Relaxed structures: RuNiAl2

The outermost plane of Al on both faces of a (110) film of RuNiAl2 was replaced by Si, Ti or Co. The film has 20 atoms in its cell. They relaxed, at the in-plane lattice that an earlier step gave it.

A (110) film of RuNiAl2, about 10 Å thick, relaxed in PBEsol:
20
Lattice="5.6754 0 0 0 4.2017 0 0 0 21.4034" pbc="T T F"
Ru 0 0 6.501
Al 1.436 2.101 6.489
Al 4.239 2.101 6.489
Ni 2.838 0 6.642
Al 1.411 0 8.59
Al 4.264 0 8.59
Ru 0 2.101 8.612
Ni 2.838 2.101 8.654
Ru 0 0 10.702
Ni 2.838 0 10.702
Al 1.416 2.101 10.702
Al 4.259 2.101 10.702
Ni 2.838 2.101 12.75
Al 1.411 0 12.813
Al 4.264 0 12.813
Ru 0 2.101 12.792
Ni 2.838 0 14.761
Ru 0 0 14.903
Al 1.436 2.101 14.914
Al 4.239 2.101 14.914

A (110) film of RuNiAl2, about 10 Å thick, with Si for the outermost Al, relaxed in PBEsol:
20
Lattice="5.6754 0 0 0 4.2017 0 0 0 21.4252" pbc="T T F"
Ru 0 0 6.521
Ni 2.838 0 6.633
Si 1.455 2.101 6.616
Si 4.22 2.101 6.616
Al 1.422 0 8.625
Al 4.253 0 8.625
Ru 0 2.101 8.58
Ni 2.838 2.101 8.608
Ru 0 0 10.713
Ni 2.838 0 10.713
Al 1.435 2.101 10.713
Al 4.241 2.101 10.713
Al 1.422 0 12.8
Al 4.253 0 12.8
Ru 0 2.101 12.845
Ni 2.838 2.101 12.817
Ni 2.838 0 14.792
Si 1.455 2.101 14.809
Si 4.22 2.101 14.809
Ru 0 0 14.904

A (110) film of RuNiAl2, about 10 Å thick, with Ti for the outermost Al, relaxed in PBEsol:
20
Lattice="5.6754 0 0 0 4.2017 0 0 0 21.4252" pbc="T T F"
Ru 0 0 6.514
Ti 1.416 2.101 6.491
Ti 4.26 2.101 6.491
Ni 2.838 0 6.65
Al 1.452 0 8.625
Al 4.223 0 8.625
Ru 0 2.101 8.567
Ni 2.838 2.101 8.616
Ru 0 0 10.713
Ni 2.838 0 10.713
Al 1.447 2.101 10.713
Al 4.229 2.101 10.713
Al 1.452 0 12.8
Al 4.223 0 12.8
Ni 2.838 2.101 12.809
Ru 0 2.101 12.859
Ni 2.838 0 14.775
Ru 0 0 14.911
Ti 1.416 2.101 14.934
Ti 4.26 2.101 14.934

A (110) film of RuNiAl2, about 10 Å thick, with Co for the outermost Al, spin-polarized, relaxed in PBEsol:
20
Lattice="5.6754 0 0 0 4.2017 0 0 0 21.4252" pbc="T T F"
Ru 0 0 6.59
Ni 2.838 0 6.643
Co 1.545 2.101 6.652
Co 4.131 2.101 6.652
Al 1.443 0 8.614
Al 4.233 0 8.614
Ru 0 2.101 8.561
Ni 2.838 2.101 8.694
Ru 0 0 10.713
Ni 2.838 0 10.713
Al 1.418 2.101 10.713
Al 4.257 2.101 10.713
Ni 2.838 2.101 12.731
Al 1.443 0 12.812
Al 4.233 0 12.812
Ru 0 2.101 12.864
Ru 0 0 14.835
Ni 2.838 0 14.782
Co 1.545 2.101 14.774
Co 4.131 2.101 14.774
